Relaxed structures: InGaZnO4

A uniaxial stress strained InGaZnO4 along [11-20]. Positive strain is tensile. Indices refer to the conventional cell of the ordered crystal (R3m). The atoms and the rest of the lattice relaxed, so that the only stress is the imposed one.

InGaZnO4 (R3m), -0.5% uniaxial strain along [11-20], relaxed in PBE (VASP):
{"group": "Cm", "cell": {"a": 5.832, "b": 3.344, "c": 8.945, "beta": 102.61}, "sites": [["Ga", "2a", 0.2132, 0, 0.6389], ["In", "2a", 0.4968, 0.5, 0.9906], ["O", "2a", 0.1356, 0, 0.4097], ["O", "2a", 0.2051, 0.5, 0.1141], ["O", "2a", 0.2882, 0, 0.8663], ["O", "2a", 0.3801, 0.5, 0.6372], ["Zn", "2a", 0.2811, 0.5, 0.3432]]}

InGaZnO4 (R3m), +0.5% uniaxial strain along [11-20], relaxed in PBE (VASP):
{"group": "Cm", "cell": {"a": 5.809, "b": 3.377, "c": 8.916, "beta": 102.48}, "sites": [["Ga", "2a", 0.2873, 0.5, 0.3611], ["In", "2a", 0.0031, 0, 0.0093], ["O", "2a", 0.1221, 0, 0.3631], ["O", "2a", 0.2106, 0.5, 0.1335], ["O", "2a", 0.2958, 0, 0.8862], ["O", "2a", 0.3625, 0.5, 0.5906], ["Zn", "2a", 0.2187, 0, 0.6563]]}

InGaZnO4 (R3m), +1% uniaxial strain along [11-20], relaxed in PBE (VASP):
{"group": "Cm", "cell": {"a": 5.797, "b": 3.394, "c": 8.901, "beta": 102.41}, "sites": [["Ga", "2a", 0.2875, 0.5, 0.3611], ["In", "2a", 0.003, 0, 0.0093], ["O", "2a", 0.1232, 0, 0.3632], ["O", "2a", 0.21, 0.5, 0.1334], ["O", "2a", 0.2962, 0, 0.8863], ["O", "2a", 0.3615, 0.5, 0.5907], ["Zn", "2a", 0.2186, 0, 0.656]]}

InGaZnO4 (R3m), +1% uniaxial strain along [11-20], other dimensions held, relaxed in PBE (VASP):
{"group": "Cm", "cell": {"a": 5.821, "b": 3.394, "c": 8.93, "beta": 102.55}, "sites": [["Ga", "2a", 0.2873, 0.5, 0.361], ["In", "2a", 0.0029, 0, 0.0094], ["O", "2a", 0.1226, 0, 0.3632], ["O", "2a", 0.2103, 0.5, 0.1334], ["O", "2a", 0.2957, 0, 0.8864], ["O", "2a", 0.3622, 0.5, 0.5905], ["Zn", "2a", 0.2189, 0, 0.656]]}
